Relaxed structures: TiPtSi2

Biaxial strain was applied to TiPtSi2 in the (001) plane. Positive strain is tensile. Indices refer to the conventional cell of the ordered crystal (P21/m). The atoms and the rest of the lattice relaxed, so that the only stress is the imposed one.

TiPtSi2 (P21/m), +0.75% biaxial strain in the (001) plane, relaxed in PBEsol (Quantum ESPRESSO):
{"group": "P2_1/m", "cell": {"a": 5.591, "b": 3.727, "c": 5.914, "beta": 90.78}, "sites": [["Pt", "2e", 0.1951, 0.25, 0.0021], ["Si", "2e", 0.1402, 0.75, 0.7262], ["Si", "2e", 0.4165, 0.75, 0.1756], ["Ti", "2e", 0.2932, 0.25, 0.4777]]}

TiPtSi2 (P21/m), +1.5% biaxial strain in the (001) plane, relaxed in PBEsol (Quantum ESPRESSO):
{"group": "P2_1/m", "cell": {"a": 5.632, "b": 3.755, "c": 5.872, "beta": 90.7}, "sites": [["Pt", "2e", 0.1956, 0.25, 0.0011], ["Si", "2e", 0.1376, 0.75, 0.7252], ["Si", "2e", 0.4153, 0.75, 0.1741], ["Ti", "2e", 0.295, 0.25, 0.4785]]}

TiPtSi2 (P21/m), +2.25% biaxial strain in the (001) plane, relaxed in PBEsol (Quantum ESPRESSO):
{"group": "P2_1/m", "cell": {"a": 5.674, "b": 3.782, "c": 5.831, "beta": 90.62}, "sites": [["Pt", "2e", 0.1962, 0.25, 0.0003], ["Si", "2e", 0.1352, 0.75, 0.7243], ["Si", "2e", 0.4141, 0.75, 0.1728], ["Ti", "2e", 0.2966, 0.25, 0.4792]]}

TiPtSi2 (P21/m), +2.25% biaxial strain in the (001) plane, other dimensions held, relaxed in PBEsol (Quantum ESPRESSO):
{"group": "P2_1/m", "cell": {"a": 5.674, "b": 3.782, "c": 5.959, "beta": 90.86}, "sites": [["Pt", "2e", 0.197, 0.25, 0.0021], ["Si", "2e", 0.137, 0.75, 0.7289], ["Si", "2e", 0.4161, 0.75, 0.1748], ["Ti", "2e", 0.2925, 0.25, 0.4797]]}
